Trigonal Pb5C2Ge3 from first principles

This crystal was derived from Si5C2Ge3 (R3m; itself made from SiGe by substitution) by replacing Si by Pb.

We optimised the atoms and lattice with plane-wave r2SCAN in VASP, keeping the symmetry. For comparison we relaxed it with PBEsol (VASP) and the machine-learned potential PET-OMAD-S.

Computing times, on virtual CPUs of a shared Intel Xeon server
Method | k-points | One run
r2SCAN (VASP) | 8×8×8 | 3.5 min on 12 CPUs
PBEsol (VASP) | 8×8×8 | 2.3 min on 8 CPUs
HSE06 (VASP) | 8×8×8 | 4.1 h on 16 CPUs
PET-OMAD-S | n/a | under 1 s on 1 CPU
One run is the wall time to compute the 10-atom cell from scratch, at fixed geometry with those k-points, plus any analysis of its bands, orbitals and charges, which differs between methods. HSE06 (VASP) takes its exact exchange from every second k-point along each axis.

The formation energy's elemental references include diamond-cubic C. The density of states is a broadened average over interpolated bands, and can be 20% or more from the value at the Fermi level itself.

The crystal is trigonal (R3m). Its primitive cell in POSCAR format:
Pb5C2Ge3
1.0
-2.0868 3.6144 0
-4.1736 0 0
2.0868 -1.2048 17.6105
C Pb Ge
2 5 3
Direct
0.651 0.651 0.9529
0.4482 0.4482 0.3446
0.9964 0.9964 0.9892
0.6075 0.6075 0.8226
0.201 0.201 0.6029
0.7936 0.7936 0.3809
0.4048 0.4048 0.2143
0.2523 0.2523 0.757
0.8462 0.8462 0.5387
0.0489 0.0489 0.1468

Property | r2SCAN | PBEsol | PET-OMAD-S
Formation energy (eV/atom) | 0.836 | 0.904 | 0.905
Volume per atom (Å³) | 26.57 | 26.12 | 26.05
Bulk modulus (GPa) | n/a | n/a | 49
Density of states at E_F (states/eV per atom) | 0.21 | 0.24 | n/a

It has no band gap in r2SCAN, and the states at the Fermi level are mainly Ge p, Pb p and C p. It has none in HSE06 either.

At 0 K, PET-OMAD-S finds a vibration that is very soft or unstable. In r2SCAN it is unstable against its elements.